Relaxed structures: Al3B2P5

In Al3B2P5, one Al atom in 9 (site 2 of 3) was replaced by Ga, Cd or Pb. All runs used one cell of 30 atoms, in which the atoms and the lattice relaxed.

Ga substituting for Al (site 2 of 3) in Al3B2P5 (R3m), 1 in 9, relaxed in r2SCAN (VASP):
30
Lattice="-5.4028 3.1193 0 0 6.2387 0 1.8009 -1.0397 -15.0561" pbc="T T T"
P -3.602 2.08 -12.835
P 0 2.079 -12.835
P -1.801 5.199 -12.835
Al -1.801 1.04 -11.895
Al -3.602 4.159 -11.895
Al 0 4.159 -11.896
P -3.601 4.159 -9.529
P -0.001 4.159 -9.53
P -1.801 7.278 -9.529
B -1.801 3.124 -8.911
B -3.598 6.236 -8.911
B -0.004 6.236 -8.911
P 0.001 0 -6.944
P -1.801 3.118 -6.944
P -3.603 6.239 -6.944
Al -3.602 2.079 -6.009
Al 0 2.079 -6.009
Ga -1.801 5.199 -6.008
P -1.801 5.199 -3.655
P -3.602 2.08 -3.648
P 0 2.08 -3.648
B -3.6 4.161 -3.033
B -0.003 4.161 -3.033
B -1.801 7.276 -3.033
P -3.6 4.16 -1.061
P -0.002 4.16 -1.061
P -1.801 7.276 -1.061
Al 0.001 0.001 -0.12
Al -1.801 3.118 -0.12
Al -3.603 6.239 -0.12

Ga substituting for Al (site 2 of 3) in Al3B2P5 (R3m), 1 in 9, relaxed in PBEsol (VASP):
30
Lattice="-5.3747 3.1031 -0.0001 0 6.2062 0 1.7914 -1.0343 -15.0803" pbc="T T T"
P -3.583 2.069 -12.861
P 0 2.068 -12.861
P -1.792 5.172 -12.859
Al -1.792 1.035 -11.897
Al -3.584 4.137 -11.897
Al 0.001 4.137 -11.898
P -1.792 1.034 -9.527
P -3.583 4.137 -9.527
P 0 4.137 -9.528
B -1.792 3.108 -8.927
B -3.579 6.204 -8.927
B -0.004 6.204 -8.927
P -1.791 3.104 -6.965
P -3.582 6.206 -6.965
P -0.001 6.206 -6.965
Al -3.583 2.069 -6.008
Al 0 2.069 -6.008
Ga -1.792 5.172 -6.011
P -1.792 5.172 -3.661
P -3.583 2.069 -3.645
P 0 2.069 -3.645
B -3.58 4.139 -3.051
B -0.003 4.139 -3.051
B -1.792 7.237 -3.051
P -3.58 4.139 -1.084
P -0.003 4.139 -1.084
P -1.792 7.237 -1.084
Al 0.002 0.001 -0.12
Al -1.792 3.101 -0.12
Al -3.585 6.207 -0.118

Cd substituting for Al (site 2 of 3) in Al3B2P5 (R3m), 1 in 9, relaxed in r2SCAN (VASP):
30
Lattice="-5.3905 3.1122 -0.0001 0 6.2244 0 1.7967 -1.0373 -15.2853" pbc="T T T"
P -1.794 5.185 -13.056
P 0 2.078 -13.033
P -3.597 8.298 -13.033
Al -3.586 4.154 -12.102
Al -0.008 4.154 -12.093
Al -1.797 7.253 -12.102
P -3.585 4.155 -9.729
P -0.01 4.155 -9.725
P -1.797 7.251 -9.729
B 0.018 0.011 -9.099
B -1.797 3.092 -9.099
B -3.612 6.235 -9.099
P 0.073 0.043 -7.151
P -1.797 3.028 -7.151
P -3.666 6.266 -7.151
Al 0 2.075 -6.081
Al -3.594 8.299 -6.081
Cd -1.796 5.187 -5.985
P -3.594 2.075 -3.674
P 0 2.075 -3.674
P -1.797 5.187 -3.559
B -3.58 4.156 -3.017
B -0.015 4.158 -3.017
B -1.795 7.247 -3.017
P -1.794 1.056 -1.043
P -3.608 4.138 -1.043
P 0.012 4.142 -1.043
Al -1.797 3.125 -0.095
Al -3.583 6.218 -0.11
Al -0.011 6.218 -0.095

Cd substituting for Al (site 2 of 3) in Al3B2P5 (R3m), 1 in 9, relaxed in PBEsol (VASP):
30
Lattice="-5.3552 3.0918 0 -0.0001 6.1835 0 1.7851 -1.0306 -15.3153" pbc="T T T"
P 0 2.065 -13.063
P -1.782 5.151 -13.091
P -3.574 8.243 -13.063
Al -3.561 4.128 -12.106
Al -0.009 4.128 -12.095
Al -1.785 7.204 -12.106
P -3.561 4.128 -9.73
P -0.01 4.128 -9.725
P -1.785 7.203 -9.73
B 0.015 0.009 -9.118
B -1.785 3.074 -9.118
B -3.585 6.192 -9.119
P 0.066 0.039 -7.171
P -1.786 3.016 -7.171
P -3.634 6.22 -7.172
Al 0 2.062 -6.082
Al -3.571 8.244 -6.082
Cd -1.784 5.152 -5.99
P -3.571 2.061 -3.673
P 0 2.062 -3.673
P -1.786 5.153 -3.57
B -3.561 4.126 -3.038
B -0.012 4.129 -3.037
B -1.784 7.204 -3.038
P -1.781 1.051 -1.071
P -3.586 4.109 -1.071
P 0.012 4.115 -1.07
Al -1.785 3.106 -0.091
Al -3.557 6.176 -0.111
Al -0.013 6.176 -0.091

Pb substituting for Al (site 2 of 3) in Al3B2P5 (R3m), 1 in 9, relaxed in r2SCAN (VASP):
30
Lattice="-5.4242 3.1316 -0.0035 -0.0029 6.2583 -0.0017 1.8008 -1.0397 -15.2872" pbc="T T T"
P -1.813 5.218 -13.067
P -0.006 2.092 -13.033
P -3.627 8.347 -13.037
Al -3.613 4.183 -12.119
Al -0.018 4.182 -12.11
Al -1.817 7.294 -12.119
P -3.611 4.185 -9.744
P -0.022 4.184 -9.739
P -1.817 7.291 -9.744
B 0.006 0.01 -9.128
B -1.814 3.12 -9.129
B -3.638 6.271 -9.134
P 0.132 0.081 -7.165
P -1.813 2.975 -7.167
P -3.764 6.344 -7.173
Al -3.621 2.091 -6.087
Al -0.006 2.088 -6.086
Pb -1.821 5.222 -6.006
P -3.613 2.086 -3.686
P 0.002 2.084 -3.684
P -1.806 5.214 -3.407
B -1.803 1.053 -3.003
B -3.622 4.165 -3.005
B 0.005 4.168 -3.004
P -1.804 1.069 -1.036
P -3.637 4.158 -1.038
P 0.016 4.162 -1.038
Al -1.809 3.152 -0.091
Al -3.6 6.25 -0.115
Al -0.022 6.248 -0.091

Pb substituting for Al (site 2 of 3) in Al3B2P5 (R3m), 1 in 9, relaxed in PBEsol (VASP):
30
Lattice="-5.3867 3.11 -0.0087 -0.0003 6.2196 -0.0044 1.7772 -1.0261 -15.2994" pbc="T T T"
P -0.013 2.084 -13.051
P -1.807 5.19 -13.089
P -3.607 8.299 -13.06
Al -3.595 4.161 -12.115
Al -0.026 4.161 -12.103
Al -1.81 7.253 -12.115
P -3.592 4.16 -9.737
P -0.026 4.162 -9.729
P -1.808 7.25 -9.737
B -0.003 0.012 -9.136
B -1.808 3.107 -9.14
B -3.614 6.233 -9.15
P 0.13 0.087 -7.179
P -1.806 2.954 -7.183
P -3.746 6.309 -7.195
Al -0.01 2.08 -6.068
Al -3.603 8.298 -6.077
Pb -1.812 5.193 -6.02
P 0.002 2.074 -3.673
P -3.591 8.291 -3.682
P -1.793 5.182 -3.432
B -1.792 1.052 -3.026
B -3.602 4.135 -3.03
B 0.012 4.139 -3.027
P -1.793 1.062 -1.066
P -3.612 4.131 -1.07
P 0.014 4.138 -1.066
Al -1.798 3.133 -0.093
Al -3.575 6.21 -0.122
Al -0.021 6.21 -0.093
